Relaxed structures: In2Ga2SSe3

In In2Ga2SSe3, one S atom in 4 (site 2 of 2) was replaced by As or Bi. All runs used one cell of 32 atoms, in which the atoms and the lattice relaxed.

In2Ga2SSe3 (P1), relaxed in r2SCAN+D3(BJ):
32
Lattice="0.0002 7.6381 -0.0009 1.2691 -3.8183 -6.5446 -16.8124 1.9089 0.1263" pbc="T T T"
Se -4.532 -1.927 -6.493
Se -4.532 1.892 -6.494
In -0.106 -1.889 -5.696
In -0.106 1.93 -5.696
Ga -14.351 0.02 -5.059
In -8.613 1.889 -5.054
Ga -14.351 3.839 -5.059
In -8.613 5.708 -5.054
Se -1.674 0.021 -4.791
Se -1.674 3.84 -4.792
Ga -6.037 1.89 -4.587
Ga -6.037 5.709 -4.587
Se -10.197 -0.021 -4.191
Se -10.197 3.798 -4.192
S -13.637 1.929 -3.847
S -13.637 5.748 -3.848
Se -5.175 -0.02 -3.302
Se -5.175 3.799 -3.303
Ga -0.971 0.02 -2.453
Ga -0.971 3.839 -2.454
Ga -9.505 3.798 -1.867
Ga -9.504 7.617 -1.868
In -15.211 1.929 -1.831
In -15.211 5.748 -1.831
S -2.095 1.93 -1.605
S -2.095 5.749 -1.605
In -6.949 3.801 -1.336
In -6.949 7.62 -1.336
Se -10.783 1.889 -1.004
Se -10.783 5.708 -1.005
Se -14.085 3.838 -0.414
Se -14.085 7.658 -0.414

In2Ga2SSe3 (P1), relaxed in rVV10:
32
Lattice="-0.0011 7.8083 0.0001 1.3006 -3.9044 -6.6927 -16.7503 1.9544 0.2208" pbc="T T T"
Se -4.419 -1.959 -6.601
Se -4.42 1.945 -6.601
In -0.111 -1.945 -5.821
In -0.111 1.959 -5.821
Ga -14.248 0.009 -5.081
In -8.586 1.946 -5.129
Ga -14.248 3.913 -5.081
In -8.587 5.85 -5.129
Se -1.703 0.008 -4.89
Se -1.704 3.912 -4.89
Ga -5.962 -1.958 -4.652
Ga -5.963 1.946 -4.652
Se -10.194 -0.008 -4.239
Se -10.194 3.897 -4.239
S -13.518 1.961 -3.843
S -13.518 5.866 -3.843
Se -5.078 -0.007 -3.336
Se -5.079 3.897 -3.336
Ga -0.978 0.007 -2.498
Ga -0.979 3.911 -2.498
Ga -9.484 -0.005 -1.864
Ga -9.484 3.899 -1.864
In -15.108 1.962 -1.779
In -15.108 5.866 -1.779
S -2.13 1.96 -1.633
S -2.13 5.864 -1.633
In -6.884 3.899 -1.325
In -6.884 7.803 -1.325
Se -10.798 1.945 -0.986
Se -10.798 5.849 -0.986
Se -13.968 3.914 -0.326
Se -13.968 7.818 -0.326

In2Ga2SSe3 (P1), relaxed in HSE06+D3(BJ):
32
Lattice="-0.0005 7.5755 -0.0007 1.2607 -3.7872 -6.4876 -16.3452 1.895 0.1934" pbc="T T T"
Se -4.311 -1.894 -6.413
Se -4.311 1.894 -6.414
In -0.108 -1.892 -5.641
In -0.108 1.896 -5.641
In -8.38 1.893 -4.988
In -8.38 5.68 -4.988
Ga -13.897 0.003 -4.935
Ga -13.897 3.791 -4.936
Se -1.67 0.002 -4.75
Se -1.67 3.79 -4.75
Ga -5.817 -1.895 -4.519
Ga -5.817 1.893 -4.519
Se -9.956 -0.001 -4.134
Se -9.956 3.787 -4.134
S -13.181 1.897 -3.728
S -13.182 5.685 -3.729
Se -4.951 -0.001 -3.238
Se -4.951 3.787 -3.239
Ga -0.976 0.002 -2.421
Ga -0.976 3.79 -2.422
Ga -9.26 -0.001 -1.822
Ga -9.26 3.787 -1.822
In -14.758 1.897 -1.742
In -14.758 5.685 -1.743
S -2.102 1.896 -1.581
S -2.102 5.683 -1.581
In -6.718 3.786 -1.296
In -6.719 7.574 -1.297
Se -10.543 1.893 -0.971
Se -10.544 5.681 -0.971
Se -13.631 3.791 -0.339
Se -13.631 7.579 -0.339

As substituting for S (site 2 of 2) in In2Ga2SSe3 (P1), 1 in 4, spin-polarized, relaxed in r2SCAN+D3(BJ):
32
Lattice="0.0081 7.7015 0.0016 1.2662 -3.8508 -6.6124 -16.4624 1.9086 0.2004" pbc="T T T"
In -0.083 -1.915 -5.738
In -0.08 1.931 -5.738
In -8.457 1.91 -5.086
In -8.453 5.761 -5.089
Ga -13.961 -0.034 -5.004
Ga -13.959 3.867 -5.004
Se -1.644 0.01 -4.808
Se -1.625 3.861 -4.798
Ga -5.884 -1.942 -4.623
Ga -5.877 1.909 -4.617
Se -10.014 -0.017 -4.196
Se -10.01 3.838 -4.194
S -13.35 1.915 -3.84
As -13.151 5.766 -3.751
Se -5.032 -0.019 -3.335
Se -5.029 3.834 -3.334
Ga -0.968 0.008 -2.453
Ga -0.971 3.86 -2.433
Ga -9.332 -0.014 -1.862
Ga -9.328 3.833 -1.86
In -14.853 1.916 -1.773
In -14.85 5.768 -1.806
S -2.09 1.926 -1.593
S -2.088 5.795 -1.593
In -6.77 3.834 -1.33
In -6.767 7.684 -1.331
Se -10.596 1.91 -0.991
Se -10.586 5.761 -0.989
Se -13.795 3.857 -0.36
Se -13.79 7.675 -0.359
Se -5.657 1.906 0.067
Se -5.654 5.758 0.07

As substituting for S (site 2 of 2) in In2Ga2SSe3 (P1), 1 in 4, spin-polarized, relaxed in rVV10:
32
Lattice="0.0104 7.8701 0.0049 1.2891 -3.9375 -6.7682 -16.4508 1.9455 0.2679" pbc="T T T"
Se -4.304 -1.993 -6.674
In -0.096 -1.96 -5.88
In -0.091 1.97 -5.875
In -8.46 -1.984 -5.18
In -8.442 1.952 -5.17
Ga -13.919 -0.067 -5.039
Ga -13.915 3.964 -5.035
Se -1.691 0.007 -4.92
Se -1.674 3.943 -4.911
Ga -5.832 -1.986 -4.707
Ga -5.814 1.951 -4.7
Se -10.03 -0.015 -4.257
Se -10.024 3.918 -4.252
S -13.307 1.947 -3.868
As -13.013 5.882 -3.76
Se -4.956 -0.024 -3.387
Se -4.95 3.917 -3.384
Ga -1.004 0.005 -2.511
Ga -0.988 3.941 -2.491
Ga -9.337 -0.012 -1.869
Ga -9.33 3.917 -1.864
In -14.825 1.948 -1.751
In -14.799 5.884 -1.817
S -2.143 1.966 -1.63
S -2.137 5.918 -1.624
In -6.728 -0.017 -1.338
In -6.72 3.917 -1.333
Se -10.636 1.952 -0.977
Se -10.615 5.887 -0.967
Se -13.758 3.934 -0.306
Se -13.755 7.829 -0.303
Se -5.585 5.883 0.095

As substituting for S (site 2 of 2) in In2Ga2SSe3 (P1), 1 in 4, spin-polarized, relaxed in HSE06+D3(BJ):
32
Lattice="0.0019 7.6431 -0.004 1.2728 -3.8178 -6.5432 -16.067 1.9067 0.282" pbc="T T T"
Se -4.194 -1.918 -6.432
Se -4.198 1.904 -6.432
In -0.063 -1.904 -5.687
In -0.062 1.92 -5.697
In -8.262 1.901 -4.996
In -8.255 5.725 -5.002
Ga -13.562 -0.015 -4.868
Ga -13.558 3.848 -4.877
Se -1.613 0.01 -4.779
Se -1.607 3.83 -4.77
Ga -5.694 -1.92 -4.526
Ga -5.696 1.899 -4.525
Se -9.809 -0.013 -4.116
Se -9.806 3.819 -4.12
S -12.951 1.918 -3.708
As -12.766 5.737 -3.612
Se -4.839 -0.009 -3.246
Se -4.844 3.812 -3.249
Ga -0.959 0.009 -2.43
Ga -0.98 3.833 -2.409
Ga -9.123 -0.007 -1.795
Ga -9.123 3.811 -1.797
In -14.459 1.918 -1.671
In -14.479 5.744 -1.693
S -2.09 1.909 -1.583
S -2.099 5.756 -1.59
In -6.58 3.81 -1.272
In -6.577 7.632 -1.276
Se -10.396 1.903 -0.942
Se -10.392 5.725 -0.947
Se -13.402 3.846 -0.276
Se -13.39 7.637 -0.28

Bi substituting for S (site 2 of 2) in In2Ga2SSe3 (P1), 1 in 4, relaxed in r2SCAN+D3(BJ):
32
Lattice="-0.0165 7.7495 0.0361 1.2979 -3.9083 -6.5533 -16.9788 1.9731 0.154" pbc="T T T"
Se -4.543 -1.963 -6.49
In -0.19 -1.934 -5.705
In -0.17 1.906 -5.687
In -8.618 -1.951 -5.063
Ga -14.62 0.074 -4.954
In -8.578 1.929 -5.028
Ga -14.588 3.868 -4.973
Se -1.759 -0.009 -4.79
Se -1.738 3.853 -4.793
Ga -6.043 -1.95 -4.58
Ga -6.013 1.928 -4.556
Se -10.165 0.003 -4.201
Se -10.179 3.84 -4.183
S -13.913 1.965 -3.809
Bi -13.249 5.827 -3.678
Se -5.198 -0.019 -3.292
Se -5.2 3.87 -3.273
Ga -1.066 -0.002 -2.449
Ga -1.106 3.87 -2.43
Ga -9.523 0.009 -1.856
In -15.467 1.972 -1.78
Ga -9.53 3.866 -1.84
In -15.514 5.848 -1.831
S -2.209 1.923 -1.61
S -2.212 5.816 -1.592
In -6.971 3.882 -1.302
In -6.981 7.76 -1.282
Se -10.819 1.934 -1.007
Se -10.791 5.808 -0.966
Se -14.374 3.923 -0.368
Se -14.398 7.749 -0.388
Se -5.839 5.82 0.07

Bi substituting for S (site 2 of 2) in In2Ga2SSe3 (P1), 1 in 4, relaxed in rVV10:
32
Lattice="-0.0052 7.9363 0.0046 1.3201 -3.9729 -6.7653 -16.7024 1.9952 0.2776" pbc="T T T"
Se -4.36 -1.99 -6.654
Se -4.349 1.981 -6.664
In -0.148 -1.969 -5.898
In -0.151 1.979 -5.887
In -8.521 -1.989 -5.176
In -8.467 1.982 -5.155
Ga -14.228 0.033 -5.045
Ga -14.23 3.962 -5.038
Se -1.746 0.003 -4.932
Se -1.725 3.974 -4.936
Ga -5.893 -1.984 -4.689
Ga -5.847 1.988 -4.677
Se -10.073 0.012 -4.259
Se -10.075 3.943 -4.252
S -13.597 1.997 -3.857
Bi -12.972 5.969 -3.682
Se -5.026 -0.01 -3.367
Se -5.024 3.977 -3.363
Ga -1.058 0.005 -2.521
Ga -1.091 3.973 -2.501
Ga -9.41 0.01 -1.853
Ga -9.411 3.954 -1.848
In -15.172 5.961 -1.785
In -15.126 1.997 -1.735
S -2.223 1.972 -1.654
S -2.219 5.972 -1.644
In -6.799 0.004 -1.316
In -6.799 3.967 -1.311
Se -10.737 1.98 -0.978
Se -10.693 5.947 -0.952
Se -14.06 4.01 -0.313
Se -14.073 7.917 -0.31

Bi substituting for S (site 2 of 2) in In2Ga2SSe3 (P1), 1 in 4, relaxed in HSE06+D3(BJ):
32
Lattice="-0.0126 7.6722 0.036 1.2783 -3.8691 -6.4579 -16.6082 1.9454 0.1792" pbc="T T T"
Se -4.388 -1.937 -6.389
In -0.197 -1.913 -5.633
In -0.163 1.86 -5.61
In -8.457 -1.923 -4.985
Ga -14.275 0.084 -4.851
In -8.391 1.922 -4.944
Ga -14.229 3.795 -4.858
Se -1.766 -0.02 -4.732
Se -1.718 3.799 -4.746
Ga -5.893 -1.923 -4.498
Ga -5.841 1.918 -4.469
Se -9.999 0.025 -4.153
Se -10.014 3.803 -4.134
S -13.503 1.927 -3.696
Bi -12.874 5.762 -3.59
Se -5.035 -0.016 -3.213
Se -5.029 3.844 -3.196
Ga -1.047 -0.016 -2.412
Ga -1.113 3.816 -2.394
Ga -9.362 0.02 -1.817
Ga -9.361 3.832 -1.802
In -15.085 1.928 -1.717
In -15.166 5.764 -1.743
S -2.213 1.884 -1.596
S -2.205 5.747 -1.573
In -6.815 0.019 -1.284
In -6.814 3.849 -1.269
Se -10.67 1.926 -0.988
Se -10.63 5.756 -0.939
Se -13.97 3.858 -0.321
Se -13.988 7.647 -0.344
Se -5.658 5.77 0.07
